Relaxed structures: TaPt

Films of TaPt with (110) faces were cut to different thicknesses. Each has the bulk's composition, and bare surfaces. The in-plane lattice was held at the bulk's, and all atoms relaxed.

The (110) surface of TaPt (Cmcm), 5.4 Å film, relaxed in r2SCAN (VASP):
8
Lattice="4.5735 0 0 0 5.3764 0 0 0 17.5454" pbc="T T F"
Ta 3.43 3.817 6.686
Pt 3.43 1.222 7.25
Pt 1.143 4.74 7.43
Ta 1.143 2.18 8.274
Ta 3.43 4.641 9.272
Pt 3.43 2.081 10.116
Pt 1.143 0.222 10.296
Ta 1.143 3.003 10.86

The (110) surface of TaPt (Cmcm), 5.4 Å film, relaxed in PBEsol (VASP):
8
Lattice="4.5018 0 0 0 5.3786 0 0 0 17.5454" pbc="T T F"
Ta 3.376 3.778 6.694
Pt 3.376 1.192 7.245
Pt 1.125 4.759 7.435
Ta 1.125 2.189 8.278
Ta 3.376 4.634 9.268
Pt 3.376 2.064 10.111
Pt 1.125 0.252 10.3
Ta 1.125 3.045 10.851

The (110) surface of TaPt (Cmcm), 8.1 Å film, relaxed in r2SCAN (VASP):
12
Lattice="4.5735 0 0 0 5.3764 0 0 0 20.2412" pbc="T T F"
Ta 3.43 3.663 6.685
Pt 3.43 1.053 7.158
Pt 1.143 4.598 7.537
Ta 1.143 1.948 8.224
Ta 3.43 4.46 9.206
Pt 3.43 1.928 9.914
Pt 1.143 0.238 10.327
Ta 1.143 3.083 11.035
Ta 3.43 0.218 12.017
Pt 3.43 2.944 12.704
Pt 1.143 1.113 13.083
Ta 1.143 3.88 13.556

The (110) surface of TaPt (Cmcm), 8.1 Å film, relaxed in PBEsol (VASP):
12
Lattice="4.5018 0 0 0 5.3786 0 0 0 20.2412" pbc="T T F"
Ta 3.376 3.686 6.737
Pt 3.376 1.077 7.188
Pt 1.125 4.71 7.567
Ta 1.125 2.059 8.272
Ta 3.376 4.453 9.247
Pt 3.376 1.874 9.921
Pt 1.125 0.293 10.32
Ta 1.125 3.092 10.994
Ta 3.376 0.108 11.969
Pt 3.376 2.836 12.675
Pt 1.125 1.09 13.053
Ta 1.125 3.859 13.504
